Crystal record: CoAu2CdZn4 (R-3m)

This crystal was built from NiAu2CdZn4 (R-3m; itself made from AuCuZn2 by substitution) by replacing Ni by Co.

Structure relaxed by PBEsol in the program VASP. Relaxed separately: the machine-learned potential MACE-MPA-0.

Computing times, on virtual CPUs of a shared server
Method | k-points | One run
PBEsol (VASP) | 10×10×10 | 4.8 min on 16 CPUs
MACE-MPA-0 | n/a | under 1 s on 1 CPU
One run is the wall time to compute the 8-atom cell from scratch, at fixed geometry with those k-points, plus any analysis of its bands, orbitals and charges, which differs between methods.

A machine-learned potential finds that this structure, once disturbed, distorts and gains at least 46 meV per atom. The density of states is a broadened average over interpolated bands, and can be 20% or more from the value at the Fermi level itself. The spins were started parallel, and another order may lie lower.

The crystal is trigonal (R-3m). Its primitive cell in POSCAR format:
CoAu2CdZn4
1.0
4.3407 0 0
-2.1704 -3.7592 0
0 2.5061 -7.2436
Co Zn Cd Au
1 4 1 2
Direct
0.5 0 0.5
0.6152 0.2304 0.8456
0.3848 0.7696 0.1544
0.132 0.2639 0.3959
0.868 0.7361 0.6041
0 0 0
0.7497 0.4995 0.2492
0.2503 0.5005 0.7508

Formation energy (eV/atom): PBEsol gives −0.063, MACE-MPA-0 gives −0.046
Spin moment per atom (μB): PBEsol gives 0.09
Volume per atom (Å³): PBEsol gives 14.77, MACE-MPA-0 gives 15.52
Density of states at E_F (states/eV per atom): PBEsol gives 0.39

It has no band gap in PBEsol, and the states at the Fermi level are mainly Co d.

At 0 K, MACE-MPA-0 finds almost no stiffness against one strain.